Relaxed structures: PbSrTa2O6

Biaxial strain was applied to PbSrTa2O6 in the (110) plane. Positive strain is tensile. The atoms and the rest of the lattice relaxed, so that the only stress is the imposed one.

PbSrTa2O6 (P4/mmm), -0.75% biaxial strain in the (110) plane, relaxed in r2SCAN:
{"group": "Cmmm", "cell": {"a": 5.666, "b": 5.759, "c": 8.048}, "sites": [["O", "2a", 0, 0, 0], ["O", "2d", 0, 0, 0.5], ["O", "8m", 0.25, 0.25, 0.2406], ["Pb", "2c", 0, 0.5, 0.5], ["Sr", "2b", 0, 0.5, 0], ["Ta", "4k", 0, 0, 0.2476]]}

PbSrTa2O6 (P4/mmm), -0.75% biaxial strain in the (110) plane, relaxed in PBEsol:
{"group": "Cmmm", "cell": {"a": 5.647, "b": 5.739, "c": 8.019}, "sites": [["O", "2a", 0, 0, 0], ["O", "2d", 0, 0, 0.5], ["O", "8m", 0.25, 0.25, 0.2402], ["Pb", "2c", 0, 0.5, 0.5], ["Sr", "2b", 0, 0.5, 0], ["Ta", "4k", 0, 0, 0.2477]]}

PbSrTa2O6 (P4/mmm), +0.75% biaxial strain in the (110) plane, relaxed in r2SCAN:
{"group": "Cmmm", "cell": {"a": 5.661, "b": 5.752, "c": 8.17}, "sites": [["O", "2a", 0, 0, 0], ["O", "2d", 0, 0, 0.5], ["O", "8m", 0.25, 0.25, 0.2402], ["Pb", "2c", 0, 0.5, 0.5], ["Sr", "2b", 0, 0.5, 0], ["Ta", "4k", 0, 0, 0.2472]]}

PbSrTa2O6 (P4/mmm), +0.75% biaxial strain in the (110) plane, relaxed in PBEsol:
{"group": "Cmmm", "cell": {"a": 5.642, "b": 5.732, "c": 8.14}, "sites": [["O", "2a", 0, 0, 0], ["O", "2d", 0, 0, 0.5], ["O", "8m", 0.25, 0.25, 0.2399], ["Pb", "2c", 0, 0.5, 0.5], ["Sr", "2b", 0, 0.5, 0], ["Ta", "4k", 0, 0, 0.2473]]}

PbSrTa2O6 (P4/mmm), +1.5% biaxial strain in the (110) plane, relaxed in r2SCAN:
{"group": "Cmmm", "cell": {"a": 5.614, "b": 5.795, "c": 8.23}, "sites": [["O", "2a", 0, 0, 0], ["O", "2d", 0, 0, 0.5], ["O", "8m", 0.25, 0.25, 0.2401], ["Pb", "2c", 0, 0.5, 0.5], ["Sr", "2b", 0, 0.5, 0], ["Ta", "4k", 0, 0, 0.2469]]}

PbSrTa2O6 (P4/mmm), +1.5% biaxial strain in the (110) plane, relaxed in PBEsol:
{"group": "Cmmm", "cell": {"a": 5.594, "b": 5.775, "c": 8.201}, "sites": [["O", "2a", 0, 0, 0], ["O", "2d", 0, 0, 0.5], ["O", "8m", 0.25, 0.25, 0.2397], ["Pb", "2c", 0, 0.5, 0.5], ["Sr", "2b", 0, 0.5, 0], ["Ta", "4k", 0, 0, 0.2471]]}

PbSrTa2O6 (P4/mmm), +1.5% biaxial strain in the (110) plane, other dimensions held, relaxed in r2SCAN:
{"group": "Cmmm", "cell": {"a": 5.709, "b": 5.795, "c": 8.23}, "sites": [["O", "2a", 0, 0, 0], ["O", "2d", 0, 0, 0.5], ["O", "8m", 0.25, 0.25, 0.2402], ["Pb", "2c", 0, 0.5, 0.5], ["Sr", "2b", 0, 0.5, 0], ["Ta", "4k", 0, 0, 0.247]]}

PbSrTa2O6 (P4/mmm), +1.5% biaxial strain in the (110) plane, other dimensions held, relaxed in PBEsol:
{"group": "Cmmm", "cell": {"a": 5.69, "b": 5.775, "c": 8.201}, "sites": [["O", "2a", 0, 0, 0], ["O", "2d", 0, 0, 0.5], ["O", "8m", 0.25, 0.25, 0.2399], ["Pb", "2c", 0, 0.5, 0.5], ["Sr", "2b", 0, 0.5, 0], ["Ta", "4k", 0, 0, 0.2471]]}
